Monoclinic VTiWSi6 from first principles

This crystal was built from ZrTiWSi6 (P2; itself made from Ti2WSi6 by substitution) by replacing Zr by V.

Method
The geometry is from r2SCAN (our DFT code, 500 eV cutoff) under symmetry constraints. Values from PBEsol (our DFT code) follow a separate relaxation.

Computing times, on virtual CPUs of a shared AMD EPYC server
Method | k-points | One run
r2SCAN (our DFT code) | 8×5×8 | 1.8 min on 1 CPU
PBEsol (our DFT code) | 8×5×8 | 62 s on 1 CPU
SCAN (VASP) | 8×5×8 | not given
HSE06 (our DFT code) | 8×5×8 | 93 s on 4 CPUs
One run is the wall time to compute the 9-atom cell from scratch, at fixed geometry with those k-points, plus any analysis of its bands, orbitals and charges, which differs between methods.

The resistivity is only the part that phonons cause in a perfect, ordered crystal, by the Boltzmann equation with harmonic phonons and no thermal expansion. In tests, half of 74 compounds measured 1.1 to 2 times r2SCAN's value, or 1.2 to 2.1 times PBEsol's, in part from their defects. A quarter measured more, carbides often several times as much, and a few about a third less than was computed. Spin-orbit coupling is left out, and can matter with W: in tests with Ta, W, Re, Ir and Pt, leaving it out put the resistivity 4 to 36% low. The mean over directions is the inverse of the mean conductivity, and is near a polycrystal's value.

Structure
{"space_group": "P2 (No. 3)", "abc_angstrom": [4.619, 6.412, 4.639], "angles": [90, 119.75, 90], "sites": [["Si", "2e", 0.3282, 0.9966, 0.1601], ["Si", "2e", 0.8378, 0.3375, 0.1523], ["Si", "2e", 0.1612, 0.6658, 0.3212], ["Ti", "1d", 0.5, 0.3321, 0.5], ["V", "1c", 0.5, 0.6663, 0], ["W", "1b", 0, 0.002, 0.5]]}

Properties
Method | Formation energy (eV/atom) | Volume per atom (Å³) | Resistivity from phonons at 300 K (mean over directions), in μΩ cm | Bulk modulus (GPa)
r2SCAN | −0.430 | 13.25 | 39.0 | n/a
PBEsol | −0.569 | 13.17 | 37.6 | 191

It has no band gap in r2SCAN, and the states at the Fermi level are mainly V d and Ti d. It has none in HSE06 either.

Stability
At 0 K, r2SCAN finds no imaginary vibration in a supercell of 162 atoms.